Computed properties of Sn2Ge6Se3Te5 (Pm)

The starting structure is that of GeTe (R3m), with 1/4 of the Ge replaced by Sn and 3/8 of the Te replaced by Se in one ordered arrangement.

Structure relaxed by r2SCAN in the program VASP. Relaxed separately: PBEsol (VASP), the machine-learned potential PET-MAD-S 1.6 and vdW-DF3-opt2 (Quantum ESPRESSO).

Computing times, on virtual CPUs of a shared Intel Xeon server
Method | k-points | One run
r2SCAN (VASP) | 6×6×1 | not given
PBEsol (VASP) | 6×6×1 | not given
vdW-DF3-opt2 (Quantum ESPRESSO) | 6×6×1 | 4.2 min on 16 CPUs
r2SCAN+rVV10 (VASP) | 6×6×1 | not given
HSE06 (VASP) | 3×3×1 | not given
PET-MAD-S 1.6 | n/a | under 1 s on 1 CPU
One run is the wall time to compute the 16-atom cell from scratch, at fixed geometry with those k-points, plus any analysis of its bands, orbitals and charges, which differs between methods. Semilocal runs correct the energies, forces and stresses of HSE06 (VASP) for a coarse k-mesh, and a single run's time leaves them out.

vdW-DF3-opt2 is a nonlocal van der Waals functional of the third generation, whose exchange and kernel were fitted together to molecular dimers.

The crystal is monoclinic (Pm). Its primitive cell in POSCAR format:
Sn2Ge6Se3Te5
1.0
4.4526 0 -0.0357
0 4.146 0
-1.8867 0 24.374
Ge Se Sn Te
6 3 2 5
Direct
0.9684 0 0.0017
0.9521 0 0.2548
0.4657 0.5 0.3768
0.974 0 0.5024
0.0138 0 0.7584
0.459 0.5 0.8727
0.0344 0 0.1079
0.6396 0.5 0.7491
0.0814 0 0.8649
0.4704 0.5 0.1207
0.5632 0.5 0.6342
0.5273 0.5 0.246
0.0383 0 0.3692
0.5474 0.5 0.4925
0.0684 0 0.6187
0.5325 0.5 0.9881

Property | r2SCAN | PBEsol | PET-MAD-S 1.6 | vdW-DF3-opt2
Formation energy (eV/atom) | −0.121 | −0.169 | −0.126 | −0.194
Bulk modulus (GPa) | n/a | n/a | 27 | n/a

At 0 K, PET-MAD-S 1.6 finds no imaginary vibration in a supercell of 64 atoms.